Relaxed structures: Cd2Zn2SSe3

In Cd2Zn2SSe3, one Cd atom in 8 was replaced by Al, Ga or Hg. All runs used one cell of 32 atoms, in which the atoms and the lattice relaxed.

Cd2Zn2SSe3 (Amm2), relaxed in r2SCAN:
{"group": "Amm2", "cell": {"a": 4.086, "b": 8.228, "c": 11.794}, "sites": [["Cd", "4d", 0, 0.2427, 0.2534], ["S", "2a", 0, 0, 0.388], ["Se", "2a", 0, 0, 0.8855], ["Se", "4e", 0.5, 0.2491, 0.6126], ["Zn", "2b", 0.5, 0, 0.0005], ["Zn", "2b", 0.5, 0, 0.4941]]}

Cd2Zn2SSe3 (Amm2), relaxed in PBEsol:
{"group": "Amm2", "cell": {"a": 4.058, "b": 8.174, "c": 11.693}, "sites": [["Cd", "4d", 0, 0.2425, 0.2535], ["S", "2a", 0, 0, 0.3877], ["Se", "2a", 0, 0, 0.8852], ["Se", "4e", 0.5, 0.2489, 0.6129], ["Zn", "2b", 0.5, 0, 0.0006], ["Zn", "2b", 0.5, 0, 0.4938]]}

Cd2Zn2SSe3 (Amm2), relaxed in r2SCAN+rVV10:
{"group": "Amm2", "cell": {"a": 4.064, "b": 8.186, "c": 11.746}, "sites": [["Cd", "4d", 0, 0.2425, 0.2534], ["S", "2a", 0, 0, 0.3882], ["Se", "2a", 0, 0, 0.8853], ["Se", "4e", 0.5, 0.249, 0.6125], ["Zn", "2b", 0.5, 0, 0.0005], ["Zn", "2b", 0.5, 0, 0.4941]]}

Cd2Zn2SSe3 (Amm2), relaxed in HISS:
{"group": "Amm2", "cell": {"a": 4.082, "b": 8.213, "c": 11.746}, "sites": [["Cd", "4d", 0, 0.2431, 0.2533], ["S", "2a", 0, 0, 0.387], ["Se", "2a", 0, 0, 0.8849], ["Se", "4e", 0.5, 0.2491, 0.6134], ["Zn", "2b", 0.5, 0, 0.0006], ["Zn", "2b", 0.5, 0, 0.4941]]}

Al substituting for Cd in Cd2Zn2SSe3 (Amm2), 1 in 8, relaxed in r2SCAN:
32
Lattice="0 -8.2312 0.0014 8.2098 -4.1166 5.86 -8.2098 4.1146 5.8586" pbc="T T T"
Se -1.931 -6.175 1.497
Se 1.931 -6.175 1.497
Cd 4.152 -10.221 2.983
Al 0 -6.236 2.97
Cd -4.152 -1.99 2.982
Cd 0 -1.985 2.951
S 0 -8.056 4.389
Se 0 -4.253 4.388
Se -4.172 -4.11 4.54
Se 4.172 -4.11 4.54
S 4.18 -8.238 4.574
S -4.18 -0.007 4.572
Zn 2.105 -8.189 5.727
Zn -2.105 0.042 5.725
Zn 6.208 -8.228 5.823
Zn -2.084 -4.151 5.818
Zn 2.084 -4.151 5.818
Zn -6.208 0.004 5.821
Zn -6.203 -4.128 5.922
Zn 6.203 -4.128 5.922
Se -2.024 -2.045 7.083
Se 2.024 -2.045 7.083
Se -2.035 -6.185 7.161
Se 2.035 -6.185 7.161
Se 6.135 -6.193 7.227
Se -6.135 2.038 7.225
Cd 0 -6.113 8.836
Cd -4.016 -2.128 8.835
Cd 0 -2.133 8.803
Cd 4.016 -2.128 8.835
S 0 -4.12 10.425
Se 0 -0.01 10.388

Al substituting for Cd in Cd2Zn2SSe3 (Amm2), 1 in 8, relaxed in PBEsol:
32
Lattice="0 -8.1751 0.0023 8.1529 -4.0892 5.8169 -8.1529 4.0859 5.8145" pbc="T T T"
Se -1.931 -6.128 1.474
Se 1.931 -6.128 1.474
Cd 0 -1.971 2.924
Cd 4.121 -10.152 2.962
Al 0 -6.196 2.951
Cd -4.121 -1.977 2.96
S 0 -8.022 4.373
Se 0 -4.209 4.367
S 4.145 -8.183 4.534
Se -4.139 -4.082 4.502
Se 4.139 -4.082 4.502
S -4.145 -0.008 4.532
Zn 2.086 -8.139 5.686
Zn -2.086 0.036 5.684
Zn 6.162 -8.173 5.773
Zn -2.068 -4.122 5.78
Zn 2.068 -4.122 5.78
Zn -6.162 0.002 5.77
Zn -6.158 -4.097 5.877
Zn 6.158 -4.097 5.877
Se -2.013 -2.032 7.044
Se 2.013 -2.032 7.044
Se -2.021 -6.146 7.114
Se 2.021 -6.146 7.114
Se 6.091 -6.152 7.171
Se -6.091 2.023 7.169
Cd 0 -2.118 8.74
Cd 0 -6.072 8.771
Cd -3.995 -2.115 8.773
Cd 3.995 -2.115 8.773
S 0 -4.092 10.339
Se 0 -0.009 10.306

Al substituting for Cd in Cd2Zn2SSe3 (Amm2), 1 in 8, relaxed in r2SCAN+rVV10:
32
Lattice="0 -8.1898 0.0012 8.1679 -4.0957 5.834 -8.1679 4.094 5.8328" pbc="T T T"
Se -1.927 -6.143 1.489
Se 1.927 -6.143 1.489
Cd 0 -1.973 2.944
Cd 4.132 -10.167 2.97
Al 0 -6.203 2.955
Cd -4.132 -1.978 2.969
S 0 -8.016 4.374
Se 0 -4.229 4.37
Se -4.152 -4.09 4.518
Se 4.152 -4.09 4.518
S 4.159 -8.196 4.556
S -4.159 -0.006 4.555
Zn 2.09 -8.147 5.696
Zn -2.09 0.043 5.695
Zn 6.174 -8.19 5.8
Zn -2.073 -4.131 5.79
Zn 2.073 -4.131 5.79
Zn -6.174 0 5.799
Zn -6.17 -4.106 5.897
Zn 6.17 -4.106 5.897
Se -2.009 -2.033 7.047
Se 2.009 -2.033 7.047
Se -2.023 -6.155 7.129
Se 2.023 -6.155 7.129
Se 6.104 -6.163 7.195
Se -6.104 2.027 7.194
Cd 0 -6.08 8.799
Cd -3.987 -2.119 8.793
Cd 0 -2.125 8.767
Cd 3.987 -2.119 8.793
Se 0 -0.01 10.342
S 0 -4.1 10.384

Ga substituting for Cd in Cd2Zn2SSe3 (Amm2), 1 in 8, relaxed in r2SCAN:
32
Lattice="0 -8.24 0.0111 8.1738 -4.1279 5.8848 -8.1738 4.1121 5.8737" pbc="T T T"
Se -1.959 -6.164 1.419
Se 1.959 -6.164 1.419
Cd 4.101 -10.243 2.994
Ga 0 -6.254 3.002
Cd 4.108 -6.249 2.993
Cd -4.101 -2.003 2.983
Cd 0 -2.002 2.98
Cd -4.108 1.991 2.982
S 0 -8.176 4.505
Se 0 -4.198 4.458
Se -4.114 -4.117 4.547
Se 4.114 -4.117 4.547
S 4.103 -8.251 4.582
S -4.103 -0.011 4.571
Zn 2.053 -8.241 5.8
Zn 6.145 -8.244 5.828
Zn -6.145 -0.004 5.816
Zn -2.053 -0.001 5.789
Zn -6.151 -4.123 5.919
Zn -2.051 -4.144 5.867
Zn 2.051 -4.144 5.867
Zn 6.151 -4.123 5.919
Se -2.036 -6.198 7.2
Se 2.036 -6.197 7.2
Se 6.125 -6.196 7.222
Se -2.037 -2.066 7.175
Se 2.037 -2.066 7.175
Se -6.125 2.044 7.211
Cd 0 -6.132 8.867
Cd 0 -2.137 8.854
Se 0 -8.251 10.425
S 0 -4.135 10.45

Ga substituting for Cd in Cd2Zn2SSe3 (Amm2), 1 in 8, relaxed in PBEsol:
32
Lattice="0 -8.1867 0.009 8.1214 -4.0997 5.8338 -8.1214 4.087 5.8248" pbc="T T T"
Se -1.949 -6.124 1.411
Se 1.949 -6.124 1.411
Cd 0 -1.984 2.95
Cd 4.077 -10.175 2.969
Ga 0 -6.206 2.975
Cd 4.087 -6.209 2.969
Cd -4.077 -1.988 2.96
Cd -4.087 1.978 2.961
Se 0 -4.165 4.42
S 4.081 -8.198 4.538
S 0 -8.115 4.455
Se -4.091 -4.09 4.506
Se 4.091 -4.09 4.506
S -4.081 -0.011 4.529
Zn 2.043 -8.184 5.742
Zn -2.043 0.003 5.733
Zn 6.109 -8.191 5.773
Zn -2.04 -4.117 5.818
Zn 2.04 -4.117 5.818
Zn -6.109 -0.004 5.764
Zn -6.114 -4.096 5.872
Zn 6.114 -4.096 5.872
Se -2.023 -6.158 7.141
Se 2.023 -6.158 7.141
Se -2.023 -2.048 7.113
Se 2.023 -2.048 7.113
Se 6.083 -6.159 7.163
Se -6.083 2.028 7.154
Cd 0 -6.09 8.791
Cd 0 -2.123 8.778
Se 0 -8.197 10.331
S 0 -4.107 10.356

Ga substituting for Cd in Cd2Zn2SSe3 (Amm2), 1 in 8, relaxed in r2SCAN+rVV10:
32
Lattice="0 -8.1995 0.0117 8.1311 -4.1081 5.8592 -8.1311 4.0915 5.8475" pbc="T T T"
Se -1.948 -6.132 1.415
Se 1.948 -6.132 1.415
Cd 4.081 -10.192 2.982
Ga 0 -6.224 2.99
Cd 4.09 -6.221 2.981
Cd -4.081 -1.992 2.971
Cd 0 -1.99 2.967
Cd -4.09 1.978 2.97
Se 0 -4.178 4.436
S 0 -8.133 4.485
Se -4.094 -4.097 4.527
Se 4.094 -4.097 4.527
S 4.083 -8.212 4.565
S -4.083 -0.012 4.553
Zn 2.042 -8.201 5.774
Zn 6.113 -8.205 5.804
Zn -2.04 -4.125 5.839
Zn 2.04 -4.125 5.839
Zn -6.113 -0.006 5.792
Zn -2.042 -0.002 5.762
Zn -6.119 -4.101 5.895
Zn 6.119 -4.101 5.895
Se -2.026 -2.056 7.141
Se 2.026 -2.056 7.141
Se -2.025 -6.168 7.167
Se 2.025 -6.168 7.167
Se 6.093 -6.167 7.19
Se -6.093 2.033 7.178
Cd 0 -6.102 8.829
Cd 0 -2.13 8.817
Se 0 -8.212 10.379
S 0 -4.116 10.407

Ga substituting for Cd in Cd2Zn2SSe3 (Amm2), 1 in 8, relaxed in HSE06:
32
Lattice="0 -8.2843 0.0131 8.2198 -4.1515 5.8956 -8.2198 4.1328 5.8825" pbc="T T T"
Se -1.966 -6.195 1.431
Se 1.966 -6.195 1.431
Cd 4.123 -10.303 3.001
Ga 0 -6.287 3.017
Cd 4.124 -6.281 3.003
Cd -4.123 -2.019 2.988
Cd 0 -2.018 2.979
Cd -4.124 2.004 2.99
S 0 -8.224 4.502
Se 0 -4.218 4.461
Se -4.136 -4.14 4.549
Se 4.136 -4.14 4.549
S 4.126 -8.297 4.576
S -4.126 -0.013 4.563
Zn 2.067 -8.291 5.814
Zn 6.181 -8.288 5.836
Zn -6.181 -0.003 5.822
Zn -2.067 -0.007 5.801
Zn -2.064 -4.166 5.883
Zn 2.064 -4.166 5.883
Zn -6.186 -4.146 5.929
Zn 6.186 -4.146 5.929
Se -2.049 -6.234 7.223
Se 2.049 -6.234 7.223
Se 6.159 -6.23 7.242
Se -2.054 -2.079 7.204
Se 2.054 -2.079 7.204
Se -6.159 2.054 7.229
Cd 0 -6.17 8.879
Cd 0 -2.146 8.867
Se 0 -8.297 10.435
S 0 -4.159 10.45

Hg substituting for Cd in Cd2Zn2SSe3 (Amm2), 1 in 8, relaxed in r2SCAN:
32
Lattice="0 -8.2297 -0.0001 8.1723 -4.1148 5.903 -8.1723 4.1149 5.903" pbc="T T T"
Cd 4.085 -10.227 2.992
Hg 0 -6.221 2.988
Cd 4.081 -6.233 2.995
Cd -4.085 -1.998 2.992
Cd 0 -1.991 2.988
Cd -4.081 1.996 2.995
Se -4.084 -4.115 4.549
Se 4.084 -4.115 4.549
S 4.084 -8.23 4.581
Se 0 -4.097 4.567
S -4.084 -0.001 4.581
S 0 -0.01 4.596
Zn 2.044 -8.23 5.837
Zn 6.13 -8.226 5.829
Zn -6.13 0.003 5.829
Zn -2.044 0 5.837
Zn -6.13 -4.122 5.903
Zn -2.048 -4.116 5.915
Zn 2.048 -4.116 5.915
Zn 6.13 -4.122 5.903
Se 6.115 -10.282 7.215
Se -2.044 -6.181 7.235
Se 2.044 -6.181 7.235
Se 6.13 -6.182 7.232
Se -6.115 -2.052 7.215
Se -2.046 -2.05 7.237
Se 2.046 -2.05 7.237
Se -6.13 2.048 7.232
Cd 0 -6.113 8.894
Cd 0 -2.118 8.891
S 0 -4.114 10.482
Se 0 -0.002 10.451

Hg substituting for Cd in Cd2Zn2SSe3 (Amm2), 1 in 8, relaxed in PBEsol:
32
Lattice="0 -8.1774 0 8.1189 -4.0887 5.8519 -8.1189 4.0887 5.8519" pbc="T T T"
Cd 4.058 -10.161 2.967
Hg 0 -6.185 2.963
Cd 4.057 -6.195 2.97
Cd -4.058 -1.983 2.967
Cd 0 -1.978 2.964
Cd -4.057 1.983 2.97
S 4.057 -8.178 4.537
Se -4.057 -4.089 4.507
Se 0 -4.072 4.524
Se 4.057 -4.089 4.507
S -4.057 -0.001 4.538
S 0 -0.009 4.551
Zn 2.03 -8.177 5.782
Zn 6.089 -8.175 5.775
Zn -6.089 0.003 5.775
Zn -2.03 0 5.782
Zn -6.089 -4.095 5.854
Zn -2.034 -4.089 5.865
Zn 2.034 -4.089 5.865
Zn 6.089 -4.095 5.854
Se 6.074 -10.215 7.157
Se -2.031 -6.143 7.175
Se 2.031 -6.143 7.175
Se 6.09 -6.144 7.172
Se -6.074 -2.038 7.157
Se -2.032 -2.035 7.176
Se 2.032 -2.035 7.176
Se -6.09 2.034 7.172
Cd 0 -6.072 8.819
Cd 0 -2.106 8.817
S 0 -4.088 10.388
Se 0 -0.001 10.358

Hg substituting for Cd in Cd2Zn2SSe3 (Amm2), 1 in 8, relaxed in r2SCAN+rVV10:
32
Lattice="0 -8.1876 -0.0002 8.1283 -4.0937 5.8786 -8.1283 4.0939 5.8787" pbc="T T T"
Cd 4.063 -10.173 2.979
Hg 0 -6.193 2.977
Cd 4.059 -6.203 2.983
Cd -4.063 -1.985 2.98
Cd 0 -1.979 2.976
Cd -4.059 1.984 2.983
Se -4.062 -4.094 4.529
Se 0 -4.076 4.546
Se 4.062 -4.094 4.529
S 4.062 -8.188 4.564
S -4.062 -0.001 4.564
S 0 -0.01 4.579
Zn 2.033 -8.187 5.812
Zn 6.097 -8.184 5.805
Zn -6.097 0.003 5.805
Zn -2.033 0 5.813
Zn -6.097 -4.101 5.879
Zn -2.036 -4.094 5.89
Zn 2.036 -4.094 5.89
Zn 6.097 -4.101 5.879
Se 6.082 -10.228 7.185
Se 6.096 -6.15 7.202
Se -2.033 -6.149 7.204
Se 2.033 -6.149 7.204
Se -6.082 -2.041 7.185
Se -2.036 -2.038 7.206
Se 2.036 -2.038 7.206
Se -6.096 2.037 7.202
Cd 0 -6.079 8.858
Cd 0 -2.109 8.854
S 0 -4.093 10.441
Se 0 -0.002 10.406

Hg substituting for Cd in Cd2Zn2SSe3 (Amm2), 1 in 8, relaxed in HISS:
32
Lattice="0 -8.2138 -0.0004 8.165 -4.1066 5.8746 -8.165 4.1072 5.875" pbc="T T T"
Cd 4.082 -10.211 2.976
Hg 0 -6.205 2.973
Cd 4.082 -6.218 2.98
Cd -4.082 -1.997 2.977
Cd 0 -1.991 2.973
Cd -4.082 1.996 2.98
S 4.082 -8.215 4.546
Se -4.082 -4.107 4.523
Se 0 -4.095 4.533
Se 4.082 -4.107 4.523
S -4.082 -0.001 4.547
S 0 -0.004 4.553
Zn 2.042 -8.212 5.805
Zn 6.125 -8.212 5.803
Zn -6.125 0.002 5.803
Zn -2.042 0.001 5.805
Zn -6.125 -4.112 5.88
Zn -2.045 -4.108 5.885
Zn 2.045 -4.108 5.885
Zn 6.125 -4.112 5.88
Se 6.114 -10.261 7.198
Se -2.042 -6.169 7.209
Se 2.042 -6.168 7.209
Se 6.124 -6.17 7.208
Se -6.114 -2.048 7.199
Se -2.043 -2.045 7.208
Se 2.043 -2.045 7.208
Se -6.124 2.044 7.208
Cd 0 -2.11 8.849
Cd 0 -6.104 8.851
S 0 -4.106 10.42
Se 0 -0.001 10.397

Hg substituting for Cd in Cd2Zn2SSe3 (Amm2), 1 in 8, relaxed in HSE06:
32
Lattice="0 -8.2686 -0.0003 8.219 -4.1341 5.9091 -8.219 4.1345 5.9094" pbc="T T T"
Cd 4.109 -10.279 2.994
Cd 4.108 -6.259 2.997
Hg 0 -6.245 2.989
Cd -4.109 -2.011 2.994
Cd 0 -2.004 2.991
Cd -4.108 2.01 2.997
Se -4.109 -4.135 4.549
Se 4.109 -4.135 4.549
S 4.108 -8.269 4.572
Se 0 -4.121 4.561
S -4.108 -0.001 4.572
S 0 -0.005 4.58
Zn 2.055 -8.267 5.839
Zn 6.165 -8.267 5.836
Zn -6.165 0.002 5.836
Zn -2.055 0.001 5.839
Zn -6.166 -4.14 5.914
Zn -2.059 -4.136 5.921
Zn 2.059 -4.136 5.921
Zn 6.166 -4.14 5.914
Se 6.153 -10.33 7.239
Se -6.153 -2.061 7.24
Se -2.055 -6.21 7.252
Se 2.055 -6.21 7.252
Se 6.164 -6.211 7.251
Se -2.056 -2.059 7.252
Se 2.056 -2.059 7.252
Se -6.164 2.057 7.251
Cd 0 -6.145 8.903
Cd 0 -2.124 8.9
S 0 -4.134 10.479
Se 0 -0.001 10.457
